Relaxed structures: WN

Films of WN with (10-10) faces were cut to different thicknesses. Each has the bulk's composition, and bare surfaces. The in-plane lattice was held at the bulk's, and all atoms relaxed.

The (10-10) surface of WN (P63mc), 5.0 Å film, relaxed in PBEsol (VASP):
8
Lattice="2.8898 0 0 0 6.4125 0 0 0 16.3368" pbc="T T F"
N 0 2.916 6.437
N 1.445 6.122 6.437
W 0 1.092 7.012
W 1.445 4.298 7.012
W 1.445 1.092 9.325
W 0 4.298 9.325
N 1.445 2.916 9.9
N 0 6.122 9.9

The (10-10) surface of WN (P63mc), 7.5 Å film, relaxed in PBEsol (VASP):
12
Lattice="2.8898 0 0 0 6.4125 0 0 0 18.8394" pbc="T T F"
N 1.445 6.261 6.455
W 1.445 4.358 6.686
N 0 2.914 7.136
W 0 0.951 7.406
W 0 4.174 8.957
N 0 6.191 9.046
N 1.445 2.985 9.793
W 1.445 0.968 9.883
W 1.445 4.157 11.434
N 1.445 6.12 11.704
W 0 1.152 12.153
N 0 3.054 12.384

The (10-10) surface of WN (P63mc), 10.0 Å film, relaxed in PBEsol (VASP):
16
Lattice="2.8898 0 0 0 6.4125 0 0 0 21.342" pbc="T T F"
N 0 2.561 6.323
N 1.445 5.826 6.489
W 1.445 3.905 6.881
W 0 0.772 7.108
N 0 0.018 9.004
W 0 4.452 9.129
W 1.445 1.473 9.544
N 1.445 3.436 10.17
N 1.445 0.23 11.172
W 1.445 4.679 11.798
W 0 1.245 12.213
N 0 3.224 12.338
W 0 3.979 14.234
W 1.445 0.699 14.461
N 1.445 2.619 14.853
N 0 5.768 15.019
